Relaxed structures: InAlAsP

Superlattices of InAlAsP and InGaAsP were built with (001) interfaces. Each has n planes of Al and then n of Ga, and n was varied. Indices refer to the conventional cell of the ordered crystal (Pmm2). On the tetragonal axes of the simpler crystal in which P and As aren't told apart, (001) is of the type {001}. Each stands free: its atoms and lattice relaxed, so the two kinds of layer share one in-plane lattice. The two pure crystals are given unstrained, in the same structure.

In2AlGaAs2P2 (Pmm2), 1 + 1 superlattice, relaxed in PBEsol (VASP):
{"group": "Pmm2", "cell": {"a": 4.062, "b": 4.089, "c": 11.555}, "sites": [["Al", "1d", 0.5, 0.5, 0.746], ["As", "1c", 0.5, 0, 0.3645], ["As", "1c", 0.5, 0, 0.8641], ["Ga", "1d", 0.5, 0.5, 0.2459], ["In", "1a", 0, 0, 0.0045], ["In", "1a", 0, 0, 0.5046], ["P", "1b", 0, 0.5, 0.1349], ["P", "1b", 0, 0.5, 0.6355]]}

In2AlGaAs2P2 (Pmm2), 2 + 2 superlattice, relaxed in PBEsol (VASP):
{"group": "Pmm2", "cell": {"a": 4.062, "b": 4.089, "c": 23.11}, "sites": [["Al", "1d", 0.5, 0.5, 0.623], ["Al", "1d", 0.5, 0.5, 0.8729], ["As", "1c", 0.5, 0, 0.1822], ["As", "1c", 0.5, 0, 0.4323], ["As", "1c", 0.5, 0, 0.6821], ["As", "1c", 0.5, 0, 0.932], ["Ga", "1d", 0.5, 0.5, 0.1229], ["Ga", "1d", 0.5, 0.5, 0.373], ["In", "1a", 0, 0, 0.0022], ["In", "1a", 0, 0, 0.2523], ["In", "1a", 0, 0, 0.5024], ["In", "1a", 0, 0, 0.7523], ["P", "1b", 0, 0.5, 0.0674], ["P", "1b", 0, 0.5, 0.3175], ["P", "1b", 0, 0.5, 0.5678], ["P", "1b", 0, 0.5, 0.8177]]}
